Computed properties of Y2Pt10Al3Ga (Amm2)

Y2Pt10Al3Ga was modelled from YPt5Al2 (I4/mmm) by replacing 25% of the Al by Ga in an ordered pattern.

How was it computed?
r2SCAN: meta-GGA DFT (VASP), gave the structure
PET-OMAD-S: machine-learned potential, relaxed for itself

Computing times, on virtual CPUs of a shared Intel Xeon server
Method | k-points | One run
r2SCAN (VASP) | 6×5×6 | not given
r2SCAN (GPAW) | 6×5×6 | 7.2 min on 8 CPUs
PET-OMAD-S | n/a | under 1 s on 1 CPU
One run is the wall time to compute the 16-atom cell from scratch, at fixed geometry with those k-points, plus any analysis of its bands, orbitals and charges, which differs between methods.

The density of states is a broadened average over interpolated bands, and can be 20% or more from the value at the Fermi level itself.

Where are the atoms?
{"space_group": "Amm2 (No. 38)", "abc_angstrom": [5.799, 5.796, 15.089], "angles": [90, 90, 90], "sites": [["Ga", "2a", 0, 0, 0.7472], ["Al", "2b", 0.5, 0, 0.2479], ["Al", "2b", 0.5, 0, 0.7523], ["Al", "2a", 0, 0, 0.2525], ["Y", "2a", 0, 0, 0], ["Y", "2b", 0.5, 0, 0.4997], ["Pt", "2a", 0, 0, 0.5001], ["Pt", "2b", 0.5, 0, 0.0007], ["Pt", "8f", 0.2512, 0.249, 0.3561], ["Pt", "8f", 0.2507, 0.2491, 0.1438]]}

What is known of its stability?
At 0 K, PET-OMAD-S finds no imaginary vibration in a supercell of 64 atoms.

What does the calculation predict?
Method | Formation energy (eV/atom) | Volume per atom (Å³) | Bulk modulus (GPa) | Density of states within 0.4 eV of E_F (states/eV per atom)
r2SCAN | −1.088 | 15.85 | n/a | 0.23
PET-OMAD-S | −1.005 | 15.54 | 182 | n/a

It has no band gap in r2SCAN, and the states at the Fermi level are mainly Pt d.